Relaxed structures: Co2PAs2Cl

Shear strain was applied to Co2PAs2Cl between [001] and [010]. The strain is the decrease of the right angle between them, in hundredths of a radian. Only the atoms relaxed in the strained cells.

Co2PAs2Cl (P21), +1.2% shear strain between [001] and [010], relaxed in PBEsol (VASP):
12
Lattice="-0.0121 -0.0001 -5.5495 0.0333 5.5542 0 5.5922 0.0336 0.0006" pbc="T T T"
Co 1.434 2.785 -5.479
Cl 4.911 2.119 -4.84
As 2.187 0.756 -4.735
P 2.109 3.465 -3.424
As 4.871 4.892 -3.44
Co 4.146 2.75 -2.764
Co 1.482 5.511 -2.785
P 3.49 0.705 -2.128
As 0.756 2.101 -2.108
As 3.419 3.544 -0.807
Cl 0.713 4.878 -0.711
Co 4.195 5.573 -0.072

Co2PAs2Cl (P21), +2.4% shear strain between [001] and [010], relaxed in PBEsol (VASP):
12
Lattice="-0.0121 -0.0001 -5.5495 0.0667 5.5542 0 5.5922 0.0671 0.0006" pbc="T T T"
Co 1.451 2.797 -5.48
Cl 4.924 2.145 -4.841
As 2.192 0.768 -4.732
P 2.126 3.474 -3.426
As 4.902 4.915 -3.44
Co 4.162 2.774 -2.765
Co 1.514 5.52 -2.785
P 3.491 0.729 -2.129
As 0.771 2.112 -2.107
As 3.441 3.566 -0.804
Cl 0.743 4.886 -0.712
Co 4.229 5.595 -0.073

Co2PAs2Cl (P21), +3.6% shear strain between [001] and [010], relaxed in PBEsol (VASP):
12
Lattice="-0.0121 -0.0002 -5.5495 0.1 5.5542 0 5.5922 0.1007 0.0006" pbc="T T T"
Co 1.468 2.808 -5.481
Cl 4.937 2.171 -4.841
As 2.197 0.779 -4.728
P 2.144 3.483 -3.428
As 4.932 4.938 -3.44
Co 4.178 2.798 -2.765
Co 1.547 5.529 -2.786
P 3.492 0.754 -2.13
As 0.786 2.122 -2.105
As 3.463 3.589 -0.801
Cl 0.773 4.894 -0.714
Co 4.261 5.618 -0.075
